Tetragonal ScZrRh2 from first principles

This crystal was built from ScZrRu2 (P4/mmm) by replacing Ru by Rh.

How was it computed?
The geometry is from r2SCAN (our DFT code, 500 eV cutoff) under symmetry constraints. Values from the hybrid HSE06 (our DFT code) follow a separate relaxation.

Computing times, on virtual CPUs of a shared AMD EPYC server
Method | k-points | One run
r2SCAN (our DFT code) | 11×11×6 | 20 s on 1 CPU
OFR2 (VASP) | 11×11×6 | not given
r2SCAN+rVV10 (VASP) | 11×11×6 | not given
HSE06 (our DFT code) | 9×9×5 | 34 s on 2 CPUs
HISS+SOC (our DFT code) | 9×9×5 | 92 s on 8 CPUs
PBEsol+DMFT (w2dynamics) | 16×16×8 | not given
One run is the wall time to compute the 4-atom cell from scratch, at fixed geometry with those k-points, plus any analysis of its bands, orbitals and charges, which differs between methods. DMFT's k-points and times are for primitive cells, which can have fewer atoms, and one run covers its bands and all the iterations of its loop.

The plasma energy is the unscreened one, from the bands' slopes on the Fermi surface, which was sampled on a fine grid of its own, and not on the k-mesh. It is not the plasmon's energy, which is shifted by transitions between bands. Among metals that have been measured, Drude fits to optical data mostly come within 10% of such values for simple and noble metals. They are up to about 40% lower for transition metals and their compounds, and lower still for strongly correlated ones. The mean over directions is a root mean square. The resistivity is only the part that phonons cause in a perfect, ordered crystal, by the Boltzmann equation with harmonic phonons and no thermal expansion. In tests, half of 74 compounds measured 1.1 to 2 times r2SCAN's value, or 1.2 to 2.1 times PBEsol's, in part from their defects. A quarter measured more, carbides often several times as much, and a few about a third less than was computed. The mean over directions is the inverse of the mean conductivity, and is near a polycrystal's value. HSE06 tends to make a metal's bands too wide and its moments too large, so a GGA is often nearer to measurement.

Where are the atoms?
The crystal is tetragonal (P4/mmm). Its primitive cell in POSCAR format:
ScZrRh2
1.0
3.2307 0 0
0 3.2307 0
0 0 6.579
Sc Zr Rh
1 1 2
Direct
0 0 0
0 0 0.5
0.5 0.5 0.2506
0.5 0.5 0.7494

What does the calculation predict?
Property | Method and value
Formation energy (eV/atom) | r2SCAN gives −0.948, HSE06 gives −1.089
Volume per atom (Å³) | r2SCAN gives 17.17, HSE06 gives 17.09
Resistivity from phonons at 300 K (mean over directions), in μΩ cm | r2SCAN gives 21.2
Drude plasma energy (mean over directions), in eV | r2SCAN gives 5.62

It has no band gap in r2SCAN, and the states at the Fermi level are mainly Rh d and Zr d. It has none in HSE06 or HISS+SOC either. Dynamical mean-field theory (PBEsol+DMFT in w2dynamics; U = 4.5 eV and J = 0.67 eV on Rh d) describes the paramagnet at 600 K. Such results depend on U and J. The paramagnet is a Fermi liquid. It has a mass enhancement of 1.1 and no large unscreened d moment.

What is known of its stability?
At 0 K, r2SCAN finds no imaginary vibration in a supercell of 128 atoms.